Relaxed structures: Cu3In2AlO6

One point defect at a time was put into Cu3In2AlO6: Cu vacancy (4-fold site); In vacancy. The perfect cell has 36 atoms. Its lattice was held, and the atoms relaxed.

Cu3In2AlO6 (C2/m), relaxed in PBEsol:
{"group": "C2/m", "cell": {"a": 11.551, "b": 3.137, "c": 9.386, "beta": 119.01}, "sites": [["Al", "2c", 0, 0, 0.5], ["Cu", "2a", 0, 0, 0], ["Cu", "4i", 0.1799, 0.5, 0.363], ["In", "4i", 0.1618, 0.5, 0.8231], ["O", "4i", 0.0332, 0.5, 0.3918], ["O", "4i", 0.1403, 0, 0.9655], ["O", "4i", 0.177, 0, 0.6749]]}

A neutral Cu vacancy (4-fold site) in Cu3In2AlO6 (C2/m), 36-atom cell, spin-polarized, relaxed in PBEsol:
35
Lattice="-5.7754 -4.705 0.0557 -5.7754 4.705 0.0557 4.4723 0 -8.2524" pbc="T T T"
O 2.709 0 -7.973
O -3.088 -1.609 -7.907
O -3.088 1.609 -7.907
In 1.765 -1.547 -6.752
In 1.765 1.547 -6.752
In -3.87 0 -6.699
O 1.036 0 -5.564
O -4.822 -1.564 -5.494
O -4.822 1.564 -5.494
Cu -6.615 -1.539 -5.125
Cu -6.615 1.539 -5.125
O -2.645 -3.092 -4.955
O -2.645 3.092 -4.955
O -2.715 0 -4.945
Al 2.204 0 -4.153
Al -3.491 -1.51 -4.103
Al -3.491 1.51 -4.103
O -4.414 -3.122 -3.178
O -4.414 3.122 -3.178
O -4.428 0 -3.12
Cu -0.443 -1.625 -2.95
Cu -0.443 1.625 -2.95
Cu -6.246 0 -2.906
O -2.256 -1.567 -2.638
O -8.07 0 -2.604
O -2.256 1.567 -2.638
In -3.133 -3.135 -1.427
In -3.105 0 -1.413
In -3.133 3.135 -1.427
O -4.026 -1.57 -0.259
O -4.026 1.57 -0.259
O -9.756 0 -0.16
Cu -5.804 -1.636 -0.022
Cu -5.804 1.636 -0.022
Cu -11.538 0 0.11

A neutral In vacancy in Cu3In2AlO6 (C2/m), 36-atom cell, spin-polarized, relaxed in PBEsol:
35
Lattice="-5.7754 -4.705 0.0557 -5.7754 4.705 0.0557 4.4723 0 -8.2524" pbc="T T T"
O -3.041 -1.681 -8.025
O -3.041 1.681 -8.025
O 2.657 0 -7.873
In -3.989 -3.006 -6.703
In -3.989 3.006 -6.703
O 0.978 0 -5.566
O -4.839 -1.613 -5.377
O -4.839 1.613 -5.377
Cu -6.596 -1.62 -5.057
Cu -0.814 0 -5.1
Cu -6.596 1.62 -5.057
O -2.643 -3.124 -4.964
O -2.643 3.124 -4.964
O -2.588 0 -4.843
Al -3.515 -1.505 -4.11
Al 2.238 0 -4.143
Al -3.515 1.505 -4.11
O -4.402 -3.159 -3.161
O -4.402 3.159 -3.161
O -4.401 0 -3.121
Cu -0.444 -1.552 -2.985
Cu -0.444 1.552 -2.985
Cu -6.215 0 -2.947
O -2.26 -1.577 -2.635
O -8.015 0 -2.636
O -2.26 1.577 -2.635
In -3.116 -3.167 -1.395
In -3.078 0 -1.384
In -3.116 3.167 -1.395
O -9.934 0 -0.397
O -4.031 -1.56 -0.247
O -4.031 1.56 -0.247
Cu -5.795 -1.666 -0.051
Cu -0.091 0 -0.12
Cu -5.795 1.666 -0.051
